Computed properties of Ta4ZnSnC2 (P-6m2)

This crystal was built from Ta4ZnGaC2 (P-6m2) by replacing Ga by Sn.

The geometry is from r2SCAN (VASP, 520 eV cutoff) under symmetry constraints. Single-point runs followed with RPA@r2SCAN (VASP). Values from the machine-learned potential PET-OMAD-S follow a separate relaxation.

Computing times, on virtual CPUs of a shared Intel Xeon server
Method | k-points | One run
r2SCAN (VASP) | 14×14×3 | not given
r2SCAN (GPAW) | 14×14×3 | 2.4 min on 8 CPUs
mBEEF (VASP) | 14×14×3 | not given
RPA@r2SCAN (VASP) | n/a | not given
PET-OMAD-S | n/a | under 1 s on 1 CPU
One run is the wall time to compute the 8-atom cell from scratch, at fixed geometry with those k-points, plus any analysis of its bands, orbitals and charges, which differs between methods. The RPA's time for a cell covers about twenty starts of its program, on the primitive cell and several k-meshes, which count as one run.

The formation energy's elemental references include diamond-cubic C. The RPA's numerical error is about 5 meV per atom in a crystal with a clear gap and 15 in one without, or at times three times that, so it doesn't resolve smaller differences. The density of states is a broadened average over interpolated bands, and can be 20% or more from the value at the Fermi level itself.

The crystal is hexagonal (P-6m2). Its primitive cell in extended XYZ format, in Å:
8
Lattice="3.1669 0 0 -1.5834 2.7426 0 0 0 13.7724" pbc="T T T"
C 1.583 0.914 3.342
C 1.583 0.914 10.43
Zn 0 0 0
Sn 0 1.828 6.886
Ta 0 0 4.552
Ta 0 0 9.221
Ta 0 1.828 2.174
Ta 0 1.828 11.598

At 0 K, PET-OMAD-S finds no imaginary vibration in a supercell of 32 atoms.

Property | r2SCAN | RPA@r2SCAN | PET-OMAD-S
Formation energy (eV/atom) | −0.403 | −0.426 | −0.433
Volume per atom (Å³) | 14.95 | n/a | 14.64
Bulk modulus (GPa) | n/a | n/a | 174
Density of states at E_F (states/eV per atom) | 0.50 | n/a | n/a

It has no band gap in r2SCAN, and the states at the Fermi level are mainly Ta d.